Relaxed structures: AgPbTeF

In AgPbTeF, every Ag atom was replaced by Li, In or Au. Each began in the structure of AgPbTeF, and the atoms and the lattice relaxed within its symmetry.

AgPbTeF (P4/nmm), relaxed in BEEF-vdW (VASP):
{"group": "P4/nmm", "origin": 2, "cell": {"a": 4.341, "c": 10.186}, "sites": [["Ag", "2a", 0.25, 0.75, 0], ["F", "2b", 0.25, 0.75, 0.5], ["Pb", "2c", 0.25, 0.25, 0.6455], ["Te", "2c", 0.25, 0.25, 0.1985]]}

AuPbTeF (P4/nmm), unstable to distortion according to a learned potential, relaxed in BEEF-vdW (VASP):
{"group": "P4/nmm", "origin": 2, "cell": {"a": 4.285, "c": 10.304}, "sites": [["Au", "2a", 0.25, 0.75, 0], ["F", "2b", 0.25, 0.75, 0.5], ["Pb", "2c", 0.25, 0.25, 0.6471], ["Te", "2c", 0.25, 0.25, 0.1997]]}

AuPbTeF (P4/nmm), unstable to distortion according to a learned potential, relaxed in r2SCAN (VASP):
{"group": "P4/nmm", "origin": 2, "cell": {"a": 4.203, "c": 10.094}, "sites": [["Au", "2a", 0.25, 0.75, 0], ["F", "2b", 0.25, 0.75, 0.5], ["Pb", "2c", 0.25, 0.25, 0.6466], ["Te", "2c", 0.25, 0.25, 0.1999]]}

AuPbTeF (P4/nmm), held on the lattice of AgPbTeF, relaxed in PBEsol (VASP):
{"group": "P4/nmm", "origin": 2, "cell": {"a": 4.219, "c": 9.777}, "sites": [["Au", "2a", 0.25, 0.75, 0], ["F", "2b", 0.25, 0.75, 0.5], ["Pb", "2c", 0.25, 0.25, 0.6499], ["Te", "2c", 0.25, 0.25, 0.2003]]}
